Relaxed structures: TeO3

In TeO3, every Te atom was replaced by S or Se. Each began in the structure of TeO3, and the atoms and the lattice relaxed within its symmetry.

TeO3 (P6322), relaxed in PBEsol+D3(BJ) (GPAW):
{"group": "P6_322", "cell": {"a": 4.734, "c": 4.428}, "sites": [["O", "6g", 0, 0.3332, 0], ["Te", "2c", "1/3", "2/3", 0.25]]}

SeO3 (P6322), relaxed in PBEsol+D3(BJ) (GPAW):
{"group": "P6_322", "cell": {"a": 4.51, "c": 4.168}, "sites": [["O", "6g", 0, 0.3267, 0], ["Se", "2c", "1/3", "2/3", 0.25]]}
